Relaxed structures: PI3

A uniaxial stress strained PI3 along [1-100]. Positive strain is tensile. The atoms and the rest of the lattice relaxed, so that the only stress is the imposed one.

PI3 (R-3), relaxed in r2SCAN+D3(BJ) (VASP):
{"group": "R-3", "cell": {"a": 7.112, "c": 21.693}, "sites": [["I", "18f", 0.0016, 0.3156, 0.7481], ["P", "6c", 0, 0, 0.2017]]}

PI3 (R-3), relaxed in LDA (CP2K) (doubtful: this method may have relaxed the cell to another structure than the given one):
{"group": "R-3", "cell": {"a": 6.861, "c": 19.397}, "sites": [["I", "18f", 0.0032, 0.6575, 0.4168], ["P", "6c", 0, 0, 0.1702]]}

PI3 (R-3), -0.5% uniaxial strain along [1-100], relaxed in r2SCAN+D3(BJ) (VASP):
{"group": "P-1", "cell": {"a": 7.089, "b": 7.089, "c": 8.305, "alpha": 64.94, "beta": 64.79, "gamma": 60.3}, "sites": [["I", "2i", 0.062, 0.7506, 0.7559], ["I", "2i", 0.2514, 0.5677, 0.245], ["I", "2i", 0.4322, 0.062, 0.7558], ["P", "2i", 0.2019, 0.2018, 0.3949]]}

PI3 (R-3), -0.5% uniaxial strain along [1-100], relaxed in rev-vdW-DF2 (VASP):
{"group": "P-1", "cell": {"a": 7.01, "b": 7.011, "c": 7.971, "alpha": 63.98, "beta": 64.07, "gamma": 60.31}, "sites": [["I", "2i", 0.0681, 0.4269, 0.7535], ["I", "2i", 0.2481, 0.932, 0.2458], ["I", "2i", 0.4263, 0.7505, 0.753], ["P", "2i", 0.1935, 0.1934, 0.4201]]}

PI3 (R-3), -0.5% uniaxial strain along [1-100], relaxed in LDA (CP2K) (doubtful: this method may have relaxed the cell to another structure than the given one):
{"group": "P-1", "cell": {"a": 6.836, "b": 6.838, "c": 7.576, "alpha": 63.33, "beta": 63.21, "gamma": 60.29}, "sites": [["I", "2i", 0.0713, 0.7596, 0.7495], ["I", "2i", 0.2411, 0.5802, 0.2508], ["I", "2i", 0.4207, 0.0718, 0.7494], ["P", "2i", 0.1702, 0.1701, 0.4896]]}

PI3 (R-3), -1% uniaxial strain along [1-100], relaxed in r2SCAN+D3(BJ) (VASP):
{"group": "P-1", "cell": {"a": 7.065, "b": 7.066, "c": 8.303, "alpha": 65.22, "beta": 64.92, "gamma": 60.63}, "sites": [["I", "2i", 0.0617, 0.7513, 0.7565], ["I", "2i", 0.2528, 0.5679, 0.2456], ["I", "2i", 0.432, 0.0617, 0.756], ["P", "2i", 0.2023, 0.202, 0.3946]]}

PI3 (R-3), -1% uniaxial strain along [1-100], relaxed in rev-vdW-DF2 (VASP):
{"group": "P-1", "cell": {"a": 6.986, "b": 6.987, "c": 7.964, "alpha": 64.08, "beta": 64.3, "gamma": 60.62}, "sites": [["I", "2i", 0.068, 0.4268, 0.7535], ["I", "2i", 0.2475, 0.9321, 0.2453], ["I", "2i", 0.4258, 0.7494, 0.7525], ["P", "2i", 0.1937, 0.1935, 0.4202]]}

PI3 (R-3), -1% uniaxial strain along [1-100], relaxed in LDA (CP2K) (doubtful: this method may have relaxed the cell to another structure than the given one):
{"group": "P-1", "cell": {"a": 6.813, "b": 6.816, "c": 7.572, "alpha": 63.63, "beta": 63.36, "gamma": 60.63}, "sites": [["I", "2i", 0.0712, 0.7601, 0.7498], ["I", "2i", 0.2415, 0.5807, 0.251], ["I", "2i", 0.4209, 0.0723, 0.749], ["P", "2i", 0.1702, 0.1704, 0.4897]]}

PI3 (R-3), -1.5% uniaxial strain along [1-100], relaxed in r2SCAN+D3(BJ) (VASP):
{"group": "P-1", "cell": {"a": 7.041, "b": 7.042, "c": 8.295, "alpha": 65.51, "beta": 65.05, "gamma": 60.96}, "sites": [["I", "2i", 0.0614, 0.7521, 0.757], ["I", "2i", 0.2542, 0.568, 0.2462], ["I", "2i", 0.4318, 0.0615, 0.7562], ["P", "2i", 0.2026, 0.2022, 0.3944]]}

PI3 (R-3), -1.5% uniaxial strain along [1-100], relaxed in rev-vdW-DF2 (VASP):
{"group": "P-1", "cell": {"a": 6.962, "b": 6.964, "c": 7.955, "alpha": 64.67, "beta": 64.21, "gamma": 60.95}, "sites": [["I", "2i", 0.0679, 0.754, 0.7544], ["I", "2i", 0.2518, 0.5738, 0.2481], ["I", "2i", 0.4265, 0.0681, 0.7539], ["P", "2i", 0.1938, 0.1937, 0.4201]]}

PI3 (R-3), -1.5% uniaxial strain along [1-100], relaxed in LDA (CP2K) (doubtful: this method may have relaxed the cell to another structure than the given one):
{"group": "P-1", "cell": {"a": 6.79, "b": 6.791, "c": 7.565, "alpha": 63.48, "beta": 63.9, "gamma": 60.93}, "sites": [["I", "2i", 0.0733, 0.4213, 0.749], ["I", "2i", 0.2396, 0.929, 0.25], ["I", "2i", 0.4191, 0.7575, 0.7488], ["P", "2i", 0.1705, 0.1705, 0.4898]]}

PI3 (R-3), -1.5% uniaxial strain along [1-100], other dimensions held, relaxed in r2SCAN+D3(BJ) (VASP):
{"group": "P-1", "cell": {"a": 7.034, "b": 7.034, "c": 8.283, "alpha": 65.08, "beta": 65.08, "gamma": 60.75}, "sites": [["I", "2i", 0.062, 0.4326, 0.7554], ["I", "2i", 0.2499, 0.9363, 0.2432], ["I", "2i", 0.4298, 0.7471, 0.7552], ["P", "2i", 0.2025, 0.2018, 0.3949]]}

PI3 (R-3), -1.5% uniaxial strain along [1-100], other dimensions held, relaxed in rev-vdW-DF2 (VASP):
{"group": "P-1", "cell": {"a": 6.956, "b": 6.956, "c": 7.949, "alpha": 64.27, "beta": 64.27, "gamma": 60.75}, "sites": [["I", "2i", 0.0684, 0.427, 0.7531], ["I", "2i", 0.2478, 0.9305, 0.2454], ["I", "2i", 0.424, 0.7497, 0.7529], ["P", "2i", 0.1936, 0.1931, 0.421]]}

PI3 (R-3), -1.5% uniaxial strain along [1-100], other dimensions held, relaxed in LDA (CP2K) (doubtful: this method may have relaxed the cell to another structure than the given one):
{"group": "P-1", "cell": {"a": 6.784, "b": 6.784, "c": 7.55, "alpha": 63.52, "beta": 63.52, "gamma": 60.75}, "sites": [["I", "2i", 0.0726, 0.4222, 0.7496], ["I", "2i", 0.2424, 0.9275, 0.2487], ["I", "2i", 0.4176, 0.7577, 0.7496], ["P", "2i", 0.1705, 0.17, 0.4898]]}
